Relaxed structures: ZrN

In ZrN, one N atom in 16 was replaced by C, O or S. All runs used one cell of 32 atoms, in which the atoms and the lattice relaxed.

S substituting for N in ZrN (Fm-3m), 1 in 16, relaxed in PBEsol (GPAW):
{"group": "Im-3m", "cell": {"a": 9.179}, "sites": [["N", "6b", 0, 0, 0.5], ["N", "24h", 0, 0.2502, 0.2502], ["S", "2a", 0, 0, 0], ["Zr", "8c", 0.25, 0.25, 0.25], ["Zr", "12d", 0, 0.25, 0.5], ["Zr", "12e", 0, 0, 0.268]]}
